Relaxed structures: SrGa2Al2

The amount of La in SrGa2Al2 was varied, by putting it in place of one Sr atom in cells of 30 and 20 atoms. In each cell the atoms and the lattice relaxed.

SrGa2Al2 (C2/m), relaxed in PBEsol (VASP):
{"group": "C2/m", "cell": {"a": 11.806, "b": 4.405, "c": 8.808, "beta": 112.41}, "sites": [["Al", "4i", 0.1168, 0.5, 0.064], ["Al", "4i", 0.2481, 0.5, 0.8793], ["Ga", "4i", 0.1167, 0.5, 0.5621], ["Ga", "4i", 0.249, 0, 0.6224], ["Sr", "4i", 0.0015, 0, 0.2551]]}

La substituting for Sr in SrGa2Al2 (C2/m), 16.7% La, relaxed in PBEsol (VASP):
30
Lattice="3.2486 0 -8.1288 5.8544 -6.6429 -0.0497 -5.8544 -6.6429 0.0497" pbc="T T T"
Al 4.414 -11.071 -7.636
Al 4.448 -6.643 -7.61
Al 4.414 -2.215 -7.636
Al 5.805 -8.867 -7.161
Al 5.805 -4.419 -7.161
Al -0.067 -6.643 -7.149
Sr 2.433 -8.854 -6.057
Sr 2.433 -4.432 -6.057
Sr -3.426 -6.643 -6.011
Ga 4.979 -6.643 -5.057
Ga -0.896 -8.861 -5.04
Ga -0.896 -4.424 -5.04
Ga 0.426 -6.643 -4.566
Ga 0.449 -11.072 -4.535
Ga 0.449 -2.213 -4.535
Ga 2.785 -11.077 -3.575
Ga 2.777 -6.643 -3.588
Ga 2.785 -2.209 -3.575
Ga 4.128 -8.845 -3.093
Ga 4.128 -4.441 -3.093
Ga -1.741 -6.643 -3.025
Sr 0.82 -8.853 -2.07
La 6.669 -6.643 -2.1
Sr 0.82 -4.432 -2.07
Al -2.544 -8.837 -0.966
Al 3.337 -6.643 -1.031
Al -2.544 -4.448 -0.966
Al -1.16 -11.069 -0.516
Al -1.143 -6.643 -0.495
Al -1.16 -2.217 -0.516

La substituting for Sr in SrGa2Al2 (C2/m), 25% La, relaxed in PBEsol (VASP):
20
Lattice="5.8364 2.1968 -0.0632 -0.0045 8.7995 0.0147 2.5763 -2.1877 8.1215" pbc="T T T"
Al 1.201 2.208 0.495
Al 1.173 6.594 0.484
Al 2.557 4.409 0.957
Al 2.544 8.792 0.997
Sr 5.016 2.2 2.021
Sr 5.024 6.597 2.029
Ga 1.696 6.608 3.041
Ga 1.687 2.198 3.063
Ga 3.022 0.014 3.573
Ga 2.996 4.394 3.567
Ga 5.341 4.394 4.503
Ga 5.376 8.814 4.517
Ga 6.686 6.581 5.038
Ga 6.693 2.228 5.05
Sr 3.391 6.611 6.05
La 3.39 2.209 6.066
Al 5.888 0.035 7.07
Al 5.883 4.384 7.066
Al 7.279 2.219 7.575
Al 7.24 6.598 7.566
